BaSr2Al3Si3H3 (R3)

BaSr2Al3Si3H3 was derived from SrAlSiH (P3m1) by replacing 33.3% of the Sr by Ba in an ordered pattern.

Method
We optimised the atoms and lattice with plane-wave PBEsol in Quantum ESPRESSO, keeping the symmetry. We then ran the hybrid PBE0@PBE (GPAW) on the result.

Computing times, on virtual CPUs of a shared Intel Xeon server
Method | k-points | One run
PBEsol (Quantum ESPRESSO) | 4×4×4 | 3.2 min on 1 CPU
r2SCAN (VASP) | 4×4×4 | not given
PBE0@PBE (GPAW) | 2×2×2 | not given
One run is the wall time to compute the 12-atom cell from scratch, at fixed geometry with those k-points, plus any analysis of its bands, orbitals and charges, which differs between methods.

The thermal expansion is from quasi-harmonic theory to first order, for the perfect crystal. Against 85 measured crystals, PBEsol's mean coefficient was typically 8% off in insulators and 12% in metals, mostly too low, and one time in ten a quarter off or more. The phonons were computed in supercells, with k-meshes of their own. The learned potential's expansion is only a rough guide: typically 10% off PBEsol's, and at times a third or more.

Properties
Method | Band gap (eV) | Formation energy (eV/atom) | Volume per atom (Å³) | Mean linear thermal expansion coefficient at 300 K (10⁻⁶/K)
PBEsol | 0.50 | −0.481 | 19.05 | 12.4
PBE0@PBE | 1.65 | n/a | n/a | n/a

In PBEsol the gap is indirect; the valence edge is mainly Si p and H s.

Stability
At 0 K, PBEsol finds no imaginary vibration at the zone centre. Its PBEsol energy of mixing from SrAlSiH and BaAlSiH in the P3m1 structure is +3 meV/atom.

Structure
The crystal is trigonal (R3). Its primitive cell in extended XYZ format, in Å:
12
Lattice="4.2363 0 4.9036 -2.1181 3.6687 4.9036 -2.1181 -3.6687 4.9036" pbc="T T T"
H 0.075 -2.417 5.422
H 2.056 1.274 5.422
H -2.131 1.143 5.422
Al 0.028 -2.435 7.179
Al 2.095 1.242 7.179
Al -2.123 1.193 7.179
Si -2.104 -1.247 7.602
Si -0.028 2.446 7.602
Si 2.133 -1.199 7.602
Ba 0 0 0.026
Sr 0 0 4.915
Sr 0 0 9.813